Relaxed structures: VPd3

Films of VPd3 with (0001) faces were cut to different thicknesses. Each has the bulk's composition, and bare surfaces. The in-plane lattice was held at the bulk's, and all atoms relaxed.

The (0001) surface of VPd3 (P63/mmc), 4.4 Å film, spin-polarized, relaxed in r2SCAN:
8
Lattice="5.4734 0 0 -2.7367 4.7401 0 0 0 15.2083" pbc="T T F"
Pd 1.375 0.794 6.441
Pd 4.099 0.794 6.441
Pd 2.737 3.153 6.441
V 0 3.16 6.756
V 2.737 1.58 8.452
Pd 0 1.587 8.767
Pd -1.362 3.946 8.767
Pd 1.362 3.946 8.767

The (0001) surface of VPd3 (P63/mmc), 4.4 Å film, spin-polarized, relaxed in PBEsol:
8
Lattice="5.4253 0 0 -2.7126 4.6984 0 0 0 15.2083" pbc="T T F"
Pd 1.373 0.793 6.461
Pd 4.052 0.793 6.461
Pd 2.713 3.113 6.461
V 0 3.132 6.81
V 2.713 1.566 8.399
Pd 0 1.586 8.748
Pd -1.339 3.906 8.748
Pd 1.339 3.906 8.748

The (0001) surface of VPd3 (P63/mmc), 6.6 Å film, spin-polarized, relaxed in r2SCAN:
12
Lattice="5.4734 0 0 -2.7367 4.7401 0 0 0 17.4167" pbc="T T F"
Pd 1.387 0.801 6.473
Pd 4.086 0.801 6.473
Pd 2.737 3.138 6.473
V 0 3.16 6.604
Pd 0 1.579 8.708
V 2.737 1.58 8.708
Pd -1.369 3.951 8.708
Pd 1.369 3.951 8.708
V 0 3.16 10.813
Pd 1.387 0.801 10.944
Pd 4.086 0.801 10.944
Pd 2.737 3.138 10.944

The (0001) surface of VPd3 (P63/mmc), 6.6 Å film, spin-polarized, relaxed in PBEsol:
12
Lattice="5.4253 0 0 -2.7126 4.6984 0 0 0 17.4167" pbc="T T F"
Pd 1.386 0.8 6.511
Pd 4.039 0.8 6.511
Pd 2.713 3.098 6.511
V 0 3.132 6.677
Pd 0 1.584 8.708
V 2.713 1.566 8.708
Pd -1.341 3.907 8.708
Pd 1.341 3.907 8.708
V 0 3.132 10.739
Pd 1.386 0.8 10.906
Pd 4.039 0.8 10.906
Pd 2.713 3.098 10.906

The (0001) surface of VPd3 (P63/mmc), 8.8 Å film, spin-polarized, relaxed in r2SCAN:
16
Lattice="5.4734 0 0 -2.7367 4.7401 0 0 0 19.625" pbc="T T F"
Pd 1.388 0.801 6.46
Pd 4.086 0.801 6.46
Pd 2.737 3.138 6.46
V 0 3.16 6.616
V 2.737 1.58 8.617
Pd 0 1.593 8.714
Pd -1.357 3.943 8.714
Pd 1.357 3.943 8.714
Pd 1.38 0.797 10.911
Pd 4.094 0.797 10.911
Pd 2.737 3.147 10.911
V 0 3.16 11.008
V 2.737 1.58 13.009
Pd 0 1.602 13.165
Pd -1.349 3.939 13.165
Pd 1.349 3.939 13.165

The (0001) surface of VPd3 (P63/mmc), 8.8 Å film, spin-polarized, relaxed in PBEsol:
16
Lattice="5.4253 0 0 -2.7126 4.6984 0 0 0 19.625" pbc="T T F"
Pd 1.383 0.799 6.515
Pd 4.042 0.799 6.515
Pd 2.713 3.101 6.515
V 0 3.132 6.659
V 2.713 1.566 8.62
Pd 0 1.592 8.733
Pd -1.334 3.902 8.733
Pd 1.334 3.902 8.733
Pd 1.379 0.796 10.892
Pd 4.047 0.796 10.892
Pd 2.713 3.107 10.892
V 0 3.132 11.005
V 2.713 1.566 12.966
Pd 0 1.597 13.11
Pd -1.33 3.9 13.11
Pd 1.33 3.9 13.11
